Relaxed structures: TiWCo4

One point defect at a time was put into TiWCo4: Co vacancy (site 2 of 3); Co vacancy (site 3 of 3). The perfect cell has 36 atoms. Its lattice was held, and the atoms relaxed.

TiWCo4 (P-6m2), spin-polarized, relaxed in PBEsol:
{"group": "P-6m2", "cell": {"a": 4.639, "c": 7.525}, "sites": [["Co", "2i", "2/3", "1/3", 0.252], ["Co", "3j", 0.0038, 0.5019, 0], ["Co", "3k", 0.3273, 0.1636, 0.5], ["Ti", "2h", "1/3", "2/3", 0.3119], ["W", "2g", 0, 0, 0.1792]]}

A neutral Co vacancy (site 2 of 3) in TiWCo4 (P-6m2), 36-atom cell, spin-polarized, relaxed in PBEsol:
{"group": "Amm2", "cell": {"a": 7.525, "b": 13.917, "c": 8.035}, "sites": [["Co", "2b", 0.5, 0, 0.4931], ["Co", "4c", 0.2427, 0, 0.3147], ["Co", "4d", 0, 0.0808, 0.9398], ["Co", "4d", 0, 0.0837, 0.4083], ["Co", "4d", 0, 0.1596, 0.6676], ["Co", "4d", 0, 0.249, 0.4203], ["Co", "4e", 0.5, 0.0818, 0.7448], ["Co", "4e", 0.5, 0.0851, 0.2461], ["Co", "4e", 0.5, 0.1665, 0.0008], ["Co", "4e", 0.5, 0.2492, 0.2476], ["Co", "8f", 0.2502, 0.165, 0.8361], ["Ti", "4c", 0.3127, 0, 0.0006], ["Ti", "8f", 0.3129, 0.1658, 0.5014], ["W", "4c", 0.183, 0, 0.667], ["W", "8f", 0.1825, 0.1693, 0.1692]]}

A neutral Co vacancy (site 3 of 3) in TiWCo4 (P-6m2), 36-atom cell, spin-polarized, relaxed in PBEsol:
{"group": "Amm2", "cell": {"a": 7.525, "b": 13.917, "c": 8.035}, "sites": [["Co", "2a", 0, 0, 0.5066], ["Co", "4c", 0.2609, 0, 0.6817], ["Co", "4d", 0, 0.0826, 0.2553], ["Co", "4d", 0, 0.0843, 0.754], ["Co", "4d", 0, 0.1667, 0], ["Co", "4d", 0, 0.2497, 0.7513], ["Co", "4e", 0.5, 0.0792, 0.0584], ["Co", "4e", 0.5, 0.0837, 0.5889], ["Co", "4e", 0.5, 0.1593, 0.3328], ["Co", "4e", 0.5, 0.2481, 0.5782], ["Co", "8f", 0.2532, 0.1641, 0.1635], ["Ti", "4c", 0.3084, 0, 0.3338], ["Ti", "8f", 0.3091, 0.1705, 0.8326], ["W", "4c", 0.1773, 0, 0.0008], ["W", "8f", 0.1788, 0.1665, 0.5005]]}
